Relaxed structures: In2NAs

One point defect at a time was put into In2NAs: N vacancy (site 3 of 3); As interstitial; F interstitial. The perfect cell has 24 atoms. Its lattice was held, and the atoms relaxed.

In2NAs (P1), relaxed in r2SCAN:
24
Lattice="-0.0018 -3.8649 6.3799 0.0018 -3.8649 -6.3799 10.3065 1.9324 -0.0028" pbc="T T T"
As 5.752 -1.934 -4.057
N 2.13 -3.865 -3.879
In 4.221 -3.866 -3.384
In 8.07 -1.932 -2.963
In 1.398 -1.933 -2.922
As 4.408 -3.864 -0.797
N 8.197 -1.932 -0.807
As 4.408 0.001 -0.797
N 1.095 -5.797 -0.689
N 1.095 -1.933 -0.689
In 9.224 -3.864 -0.269
In 9.224 0 -0.269
In 6.082 -5.796 -0.229
In 6.082 -1.931 -0.229
In 1.916 -3.865 0.261
In 1.916 0 0.261
As 5.75 -1.934 2.323
As 9.35 -3.864 2.364
As 9.35 0 2.364
N 2.128 -3.865 2.501
In 4.219 -3.866 2.996
In 8.068 -1.932 3.417
In 1.396 -1.933 3.458
N 8.195 -1.932 5.573

In2NAs (P1), relaxed in PBEsol:
24
Lattice="-0.004 -3.8206 6.3625 0.004 -3.8206 -6.3625 10.3314 1.9103 -0.0065" pbc="T T T"
As 5.778 -1.912 -4.062
N 2.133 -3.821 -3.858
In 4.219 -3.822 -3.366
In 8.089 -1.909 -2.965
In 1.402 -1.911 -2.896
As 4.405 -3.82 -0.777
N 8.217 -1.91 -0.815
As 4.405 0 -0.777
N 1.095 -5.731 -0.675
N 1.095 -1.911 -0.675
In 6.115 -5.73 -0.252
In 9.25 -3.82 -0.29
In 6.115 -1.91 -0.252
In 9.25 0.001 -0.29
In 1.902 -3.821 0.277
In 1.902 0 0.277
As 9.392 -3.819 2.336
As 5.774 -1.912 2.301
As 9.392 0.001 2.336
N 2.129 -3.821 2.504
In 4.215 -3.822 2.997
In 8.085 -1.909 3.397
In 1.398 -1.911 3.466
N 8.213 -1.91 5.547

In2NAs (P1), relaxed in r2SCAN+D4:
24
Lattice="-0.0008 -3.851 6.3576 0.0008 -3.851 -6.3576 10.2777 1.9255 -0.0013" pbc="T T T"
As 5.738 -1.927 -4.043
N 2.122 -3.851 -3.864
In 4.209 -3.852 -3.373
In 8.049 -1.925 -2.954
In 1.398 -1.926 -2.908
As 4.391 -3.851 -0.791
N 8.173 -1.925 -0.802
As 4.391 0 -0.791
N 1.091 -5.777 -0.684
N 1.091 -1.926 -0.684
In 9.196 -3.85 -0.268
In 9.196 0.001 -0.268
In 6.064 -5.776 -0.232
In 6.064 -1.925 -0.232
In 1.906 -3.851 0.264
In 1.906 0 0.264
As 5.738 -1.927 2.315
As 9.331 -3.85 2.355
As 9.331 0.001 2.355
N 2.121 -3.851 2.494
In 4.208 -3.852 2.985
In 1.397 -1.926 3.45
In 8.048 -1.925 3.404
N 8.172 -1.925 5.556

A neutral N vacancy (site 3 of 3) in In2NAs (P1), 24-atom cell, relaxed in r2SCAN:
23
Lattice="-0.0018 -3.8649 6.3799 0.0018 -3.8649 -6.3799 10.3065 1.9324 -0.0028" pbc="T T T"
As 5.674 -2.149 -4.046
In 3.645 -3.861 -3.432
In 8.024 -1.975 -2.937
In 1.468 -1.826 -2.867
As 4.473 0.006 -0.94
As 4.425 -3.847 -0.846
N 8.197 -1.935 -0.776
N 1.099 -1.915 -0.66
N 1.101 -5.818 -0.647
In 6.089 -5.795 -0.218
In 9.228 -3.871 -0.236
In 6.089 -1.908 -0.172
In 9.231 0.006 -0.246
In 1.947 -3.861 0.247
In 2.012 -0.009 0.153
As 9.353 -3.9 2.41
As 5.689 -1.701 2.379
As 9.458 0.023 2.401
N 2.211 -3.874 2.479
In 4.35 -3.864 2.827
In 8.086 -1.903 3.418
In 1.504 -2.068 3.54
N 8.199 -1.93 5.579

A neutral N vacancy (site 3 of 3) in In2NAs (P1), 24-atom cell, relaxed in PBEsol:
23
Lattice="-0.004 -3.8206 6.3625 0.004 -3.8206 -6.3625 10.3314 1.9103 -0.0065" pbc="T T T"
As 5.697 -2.21 -4.039
In 3.564 -3.818 -3.43
In 8.04 -1.946 -2.929
In 1.481 -1.803 -2.845
As 4.466 -0.003 -0.979
As 4.426 -3.798 -0.851
N 8.218 -1.908 -0.774
N 1.099 -5.755 -0.63
N 1.097 -1.891 -0.649
In 6.118 -5.74 -0.227
In 9.255 -3.824 -0.237
In 6.124 -1.875 -0.158
In 9.259 0.012 -0.249
In 2.018 -0.011 0.184
In 1.937 -3.817 0.252
As 9.394 -3.851 2.401
As 5.699 -1.623 2.389
As 9.508 0.04 2.388
N 2.225 -3.833 2.466
In 4.372 -3.835 2.759
In 8.11 -1.868 3.398
In 1.521 -2.05 3.549
N 8.215 -1.902 5.557

A neutral N vacancy (site 3 of 3) in In2NAs (P1), 24-atom cell, relaxed in r2SCAN+D4:
23
Lattice="-0.0008 -3.851 6.3576 0.0008 -3.851 -6.3576 10.2777 1.9255 -0.0013" pbc="T T T"
As 5.659 -2.152 -4.035
In 3.621 -3.847 -3.425
In 8.001 -1.967 -2.928
In 1.47 -1.822 -2.852
As 4.451 0.006 -0.94
As 4.407 -3.831 -0.844
N 8.174 -1.927 -0.771
N 1.096 -1.907 -0.653
N 1.098 -5.797 -0.64
In 6.07 -5.774 -0.223
In 9.201 -3.857 -0.235
In 6.07 -1.899 -0.173
In 9.203 0.007 -0.244
In 1.936 -3.847 0.25
In 2.004 -0.009 0.171
As 9.335 -3.887 2.402
As 5.674 -1.687 2.373
As 9.442 0.025 2.394
N 2.207 -3.861 2.47
In 4.343 -3.853 2.808
In 8.067 -1.895 3.402
In 1.509 -2.06 3.533
N 8.177 -1.923 5.56

A neutral As interstitial in In2NAs (P1), 24-atom cell, relaxed in r2SCAN:
25
Lattice="-0.0018 -3.8649 6.3799 0.0018 -3.8649 -6.3799 10.3065 1.9324 -0.0028" pbc="T T T"
As 5.841 -2.087 -4.216
N 2.133 -3.821 -3.764
In 4.212 -3.834 -3.279
In 1.393 -1.897 -2.824
In 7.991 -1.909 -2.834
As 4.17 -0.854 -1.013
As 3.706 -6.03 -0.838
N 8.215 -1.853 -0.695
N 0.914 -5.724 -0.568
As 4.264 -3.447 -0.641
N 1.009 -1.859 -0.61
In 6.212 -5.791 -0.366
In 9.14 -3.804 -0.151
In 9.209 0.086 -0.163
In 6.297 -1.733 0.21
In 1.711 -3.8 0.36
In 1.803 0.061 0.426
N 2.103 -3.879 2.535
As 9.334 -3.907 2.461
As 9.465 0.141 2.461
As 5.751 -1.987 2.7
In 4.229 -4.054 2.776
In 8.253 -1.852 3.413
In 1.54 -1.935 3.626
N 8.272 -1.867 5.573

A neutral As interstitial in In2NAs (P1), 24-atom cell, relaxed in PBEsol:
25
Lattice="-0.004 -3.8206 6.3625 0.004 -3.8206 -6.3625 10.3314 1.9103 -0.0065" pbc="T T T"
As 5.775 -2.02 -4.157
N 2.147 -3.756 -3.737
In 4.197 -3.78 -3.141
In 1.463 -5.693 -2.77
In 1.399 -1.845 -2.8
In 7.954 -1.842 -2.827
As 4.092 -1.106 -1.089
As 3.8 -6.088 -1.007
N 8.247 -1.809 -0.707
N 0.963 -5.646 -0.574
N 1.038 -1.815 -0.594
As 4.325 -3.594 -0.44
In 6.292 -5.899 -0.321
In 9.186 -3.736 -0.186
In 9.264 0.1 -0.178
In 6.334 -1.528 0.201
In 1.702 -3.742 0.351
In 1.874 0.091 0.419
As 9.385 -3.882 2.417
As 9.43 0.185 2.441
N 2.043 -3.785 2.535
In 4.169 -3.901 2.711
As 5.783 -1.914 2.689
In 8.286 -1.845 3.385
N 8.328 -1.831 5.538

A neutral As interstitial in In2NAs (P1), 24-atom cell, relaxed in r2SCAN+D4:
25
Lattice="-0.0008 -3.851 6.3576 0.0008 -3.851 -6.3576 10.2777 1.9255 -0.0013" pbc="T T T"
As 5.827 -2.086 -4.22
N 2.129 -3.811 -3.748
In 4.203 -3.817 -3.263
In 1.395 -1.894 -2.81
In 7.955 -1.904 -2.822
As 4.155 -0.843 -1.005
As 3.683 -6 -0.823
N 8.185 -1.846 -0.688
N 0.907 -5.708 -0.563
As 4.255 -3.426 -0.63
N 1.007 -1.857 -0.606
In 6.192 -5.771 -0.395
In 9.106 -3.79 -0.15
In 9.179 0.084 -0.167
In 6.275 -1.713 0.224
In 1.7 -3.791 0.362
In 1.788 0.055 0.43
As 9.449 0.152 2.448
N 2.098 -3.867 2.529
As 9.316 -3.903 2.452
As 5.742 -1.981 2.712
In 4.221 -4.044 2.76
In 8.249 -1.842 3.39
In 1.541 -1.931 3.617
N 8.254 -1.861 5.547

A neutral F interstitial in In2NAs (P1), 24-atom cell, relaxed in r2SCAN:
25
Lattice="-0.0018 -3.8649 6.3799 0.0018 -3.8649 -6.3799 10.3065 1.9324 -0.0028" pbc="T T T"
As 5.826 -1.93 -4.069
N 2.099 -3.935 -3.794
In 4.2 -3.829 -3.435
In 8.111 -1.92 -2.968
In 1.471 -1.929 -2.887
As 4.427 -0.054 -0.856
As 4.44 -3.809 -0.844
N 8.252 -1.92 -0.823
N 1.027 -5.803 -0.71
N 1.155 -1.928 -0.667
In 9.212 -3.88 -0.298
In 9.306 0.014 -0.303
In 6.078 -5.809 -0.247
In 6.168 -1.918 -0.242
In 1.953 -3.975 0.329
In 1.959 0.108 0.333
F 3.07 -5.798 1.119
As 9.416 -3.847 2.343
As 5.742 -1.935 2.297
As 9.349 -0.018 2.33
N 2.097 -3.794 2.579
In 4.195 -3.901 2.929
In 8.042 -1.945 3.412
In 1.377 -1.935 3.497
N 8.194 -1.945 5.555

A neutral F interstitial in In2NAs (P1), 24-atom cell, relaxed in PBEsol:
25
Lattice="-0.004 -3.8206 6.3625 0.004 -3.8206 -6.3625 10.3314 1.9103 -0.0065" pbc="T T T"
As 5.859 -1.912 -4.077
N 2.102 -3.882 -3.778
In 4.205 -3.774 -3.431
In 8.138 -1.897 -2.973
In 1.476 -1.905 -2.856
As 4.415 -0.069 -0.859
As 4.428 -3.75 -0.841
N 8.274 -1.897 -0.829
N 1.028 -5.737 -0.688
N 1.149 -1.905 -0.649
In 6.082 -5.743 -0.274
In 9.233 -3.838 -0.3
In 6.195 -1.895 -0.259
In 9.321 0.018 -0.305
In 1.941 -3.918 0.341
In 1.949 0.096 0.346
F 3.135 -5.733 1.095
As 9.457 -3.792 2.332
As 5.753 -1.911 2.276
As 9.396 -0.027 2.321
N 2.103 -3.759 2.577
In 4.202 -3.869 2.909
In 8.044 -1.923 3.397
In 1.386 -1.914 3.511
N 8.202 -1.923 5.536

A neutral F interstitial in In2NAs (P1), 24-atom cell, relaxed in r2SCAN+D4:
25
Lattice="-0.0008 -3.851 6.3576 0.0008 -3.851 -6.3576 10.2777 1.9255 -0.0013" pbc="T T T"
As 5.817 -1.923 -4.054
N 2.089 -3.92 -3.779
In 4.188 -3.812 -3.427
In 8.098 -1.913 -2.961
In 1.472 -1.921 -2.872
As 4.407 -0.056 -0.854
As 4.42 -3.793 -0.841
N 8.23 -1.913 -0.819
N 1.023 -5.782 -0.702
N 1.152 -1.921 -0.66
In 6.054 -5.788 -0.25
In 9.183 -3.867 -0.295
In 9.277 0.015 -0.302
In 6.149 -1.911 -0.246
In 1.941 -3.957 0.331
In 1.947 0.104 0.335
F 3.07 -5.777 1.118
As 9.397 -3.828 2.336
As 5.726 -1.928 2.287
As 9.331 -0.023 2.322
N 2.09 -3.781 2.572
In 4.185 -3.89 2.914
In 8.017 -1.938 3.4
In 1.378 -1.929 3.492
N 8.169 -1.939 5.539
